Computed properties of Sn2Zn3As2O2 (I4/mmm)

Sn2Zn3As2O2 was built from Pb2Zn3As2O2 (I4/mmm; itself made from Ba2Zn3As2O2 by substitution) by replacing Pb by Sn.

Structure relaxed by PBEsol in a DFT program. Relaxed separately: the machine-learned potential SevenNet-l3i5.

Computing times, on virtual CPUs of a shared Intel Xeon (Granite Rapids) server
Method | k-points | One run
PBEsol | 8×8×8 | 29 s on 1 CPU
r2SCAN | 8×8×8 | 63 s on 1 CPU
SevenNet-l3i5 | n/a | under 1 s on 1 CPU
One run is the wall time to compute the 9-atom cell from scratch, at fixed geometry with those k-points, plus any analysis of its bands, orbitals and charges, which differs between methods.

A machine-learned potential finds that this structure, once disturbed, distorts and gains at least 74 meV per atom. The density of states is a broadened average over interpolated bands, and can be 20% or more from the value at the Fermi level itself. The orbitals' densities at the program's own Fermi level add up to more than the PBEsol density of states. Two such values in three are over 10% too low, and some by half.

The crystal is tetragonal (I4/mmm). Its primitive cell in POSCAR format:
Sn2Zn3As2O2
1.0
0 -4.0519 0
-4.0519 0 0
2.026 -2.026 -9.0606
O Zn As Sn
2 3 2 2
Direct
0.5 0 0
0 0.5 0
0 0 0
0.25 0.25 0.5
0.75 0.75 0.5
0.1644 0.8356 0.6712
0.8356 0.1644 0.3288
0.5864 0.4136 0.8273
0.4136 0.5864 0.1727

Formation energy (eV/atom): PBEsol gives −0.513, SevenNet-l3i5 gives −0.456
Volume per atom (Å³): PBEsol gives 16.53, SevenNet-l3i5 gives 17.87
Bulk modulus (GPa): PBEsol gives 82
Density of states at E_F (states/eV per atom): PBEsol gives 0.06
Shear modulus (GPa): PBEsol gives 38

It has no band gap in PBEsol.

At 0 K, SevenNet-l3i5 finds it unstable, with imaginary vibration at the zone centre (down to 202i cm⁻¹).